Crystal record: Sc2CrIr9 (P4/mmm)

Sc2CrIr9 was modelled from Sc2CrPt9 (P4/mmm) by replacing Pt by Ir.

r2SCAN: meta-GGA DFT (VASP), gave the structure
PBEsol: plane-wave DFT (VASP), relaxed for itself
PET-OMat-S: machine-learned potential, relaxed for itself

Computing times, on virtual CPUs of a shared Intel Xeon server
Method | k-points | One run
r2SCAN (VASP) | 8×8×3 | not given
PBEsol (VASP) | 8×8×3 | not given
PET-OMat-S | n/a | under 1 s on 1 CPU
PBEsol+DMFT (w2dynamics) | 10×10×4 | 9.9 min on 8 CPUs
One run is the wall time to compute the 12-atom cell from scratch, at fixed geometry with those k-points, plus any analysis of its bands, orbitals and charges, which differs between methods. DMFT's k-points and times are for primitive cells, which can have fewer atoms, and one run covers its bands and all the iterations of its loop.

r2SCAN tends to overstate a metal's moments. The density of states is a broadened average over interpolated bands, and can be 20% or more from the value at the Fermi level itself. The spins were started parallel, and another order may lie lower.

Property | r2SCAN | PBEsol | PET-OMat-S
Formation energy (eV/atom) | −0.520 | −0.479 | −0.485
Spin moment per atom (μB) | 0.07 | 0.01 | n/a
Volume per atom (Å³) | 14.70 | 14.34 | 14.84
Bulk modulus (GPa) | n/a | n/a | 245
Density of states within 0.4 eV of E_F (states/eV per atom) | 0.81 | 0.82 | n/a

It has no band gap in r2SCAN, and the states at the Fermi level are mainly Ir d. Dynamical mean-field theory (PBEsol+DMFT in w2dynamics; U = 4.5 eV and J = 0.7 eV on Cr d) describes the paramagnet at 600 K. Such results depend on U and J. The paramagnet is a Fermi liquid. It has a mass enhancement of 1.1 and no large unscreened d moment.

At 0 K, PET-OMat-S finds no imaginary vibration in a supercell of 48 atoms.

{"space_group": "P4/mmm (No. 123)", "abc_angstrom": [3.881, 3.881, 11.707], "angles": [90, 90, 90], "sites": [["Sc", "2g", 0, 0, 0.3325], ["Cr", "1a", 0, 0, 0], ["Ir", "1c", 0.5, 0.5, 0], ["Ir", "2e", 0, 0.5, 0.5], ["Ir", "2h", 0.5, 0.5, 0.3295], ["Ir", "4i", 0, 0.5, 0.1567]]}